Relaxed structures: PdCu

In PdCu, every Pd atom was replaced by Zn or Zr. Each began in the structure of PdCu, and the atoms and the lattice relaxed within its symmetry.

PdCu (Pm-3m), relaxed in rVV10 (Quantum ESPRESSO):
{"group": "Pm-3m", "cell": {"a": 3.033}, "sites": [["Cu", "1a", 0, 0, 0], ["Pd", "1b", 0.5, 0.5, 0.5]]}

ZnCu (Pm-3m), unstable to distortion according to a learned potential, relaxed in r2SCAN+rVV10 (VASP):
{"group": "Pm-3m", "cell": {"a": 2.912}, "sites": [["Cu", "1a", 0, 0, 0], ["Zn", "1b", 0.5, 0.5, 0.5]]}

ZnCu (Pm-3m), unstable to distortion according to a learned potential, relaxed in PW91 (SIESTA):
{"group": "Pm-3m", "cell": {"a": 2.948}, "sites": [["Cu", "1a", 0, 0, 0], ["Zn", "1b", 0.5, 0.5, 0.5]]}

ZrCu (Pm-3m), unstable to distortion according to a learned potential, relaxed in rVV10 (Quantum ESPRESSO):
{"group": "Pm-3m", "cell": {"a": 3.282}, "sites": [["Cu", "1a", 0, 0, 0], ["Zr", "1b", 0.5, 0.5, 0.5]]}

ZrCu (Pm-3m), unstable to distortion according to a learned potential, relaxed in r2SCAN+rVV10 (VASP):
{"group": "Pm-3m", "cell": {"a": 3.244}, "sites": [["Cu", "1a", 0, 0, 0], ["Zr", "1b", 0.5, 0.5, 0.5]]}

ZrCu (Pm-3m), unstable to distortion according to a learned potential, relaxed in PW91 (SIESTA):
{"group": "Pm-3m", "cell": {"a": 3.256}, "sites": [["Cu", "1a", 0, 0, 0], ["Zr", "1b", 0.5, 0.5, 0.5]]}
